Relaxed structures: Sc2AlInSe6

In Sc2AlInSe6, every Se atom was replaced by S or Te. Each began in the structure of Sc2AlInSe6, and the atoms and the lattice relaxed within its symmetry.

Sc2AlInSe6 (Cm), unstable to distortion according to a learned potential, relaxed in rev-vdW-DF2 (VASP):
{"group": "Cm", "cell": {"a": 19.051, "b": 3.805, "c": 6.787, "beta": 90.29}, "sites": [["Al", "2a", 0.1433, 0.5, 0.4783], ["In", "2a", 0.3593, 0, 0.9858], ["Sc", "2a", 0.1621, 0, 0.9975], ["Sc", "2a", 0.3333, 0.5, 0.502], ["Se", "2a", 0.0853, 0.5, 0.1584], ["Se", "2a", 0.0897, 0, 0.6568], ["Se", "2a", 0.2406, 0, 0.3481], ["Se", "2a", 0.2518, 0.5, 0.8417], ["Se", "2a", 0.4165, 0, 0.6379], ["Se", "2a", 0.4181, 0.5, 0.193]]}

Sc2AlInS6 (Cm), held on the lattice of Sc2AlInSe6, relaxed in rev-vdW-DF2 (VASP):
{"group": "Cm", "cell": {"a": 19.045, "b": 3.807, "c": 6.786, "beta": 90.1}, "sites": [["Al", "2a", 0.1465, 0.5, 0.476], ["In", "2a", 0.3542, 0, 0.9885], ["S", "2a", 0.1001, 0.5, 0.1644], ["S", "2a", 0.1051, 0, 0.6513], ["S", "2a", 0.2425, 0, 0.3459], ["S", "2a", 0.2511, 0.5, 0.8439], ["S", "2a", 0.4006, 0, 0.6438], ["S", "2a", 0.404, 0.5, 0.1867], ["Sc", "2a", 0.1669, 0, 0.9978], ["Sc", "2a", 0.329, 0.5, 0.5012]]}
